Relaxed structures: LiCu

In LiCu, every Cu atom was replaced by Mg or Ag. Each began in the structure of LiCu, and the atoms and the lattice relaxed within its symmetry.

LiCu (R-3m), relaxed in PBE (VASP):
{"group": "R-3m", "cell": {"a": 2.617, "c": 13.026}, "sites": [["Cu", "3a", 0, 0, 0], ["Li", "3b", 0, 0, 0.5]]}

LiMg (R-3m), relaxed in PBE (VASP):
{"group": "R-3m", "cell": {"a": 3.108, "c": 15.119}, "sites": [["Li", "3b", 0, 0, 0.5], ["Mg", "3a", 0, 0, 0]]}

LiAg (R-3m), relaxed in PBE (VASP):
{"group": "R-3m", "cell": {"a": 2.928, "c": 13.448}, "sites": [["Ag", "3a", 0, 0, 0], ["Li", "3b", 0, 0, 0.5]]}

LiAg (R-3m), held on the lattice of LiCu, relaxed in PBE (VASP):
{"group": "R-3m", "cell": {"a": 2.617, "c": 13.027}, "sites": [["Ag", "3a", 0, 0, 0], ["Li", "3b", 0, 0, 0.5]]}
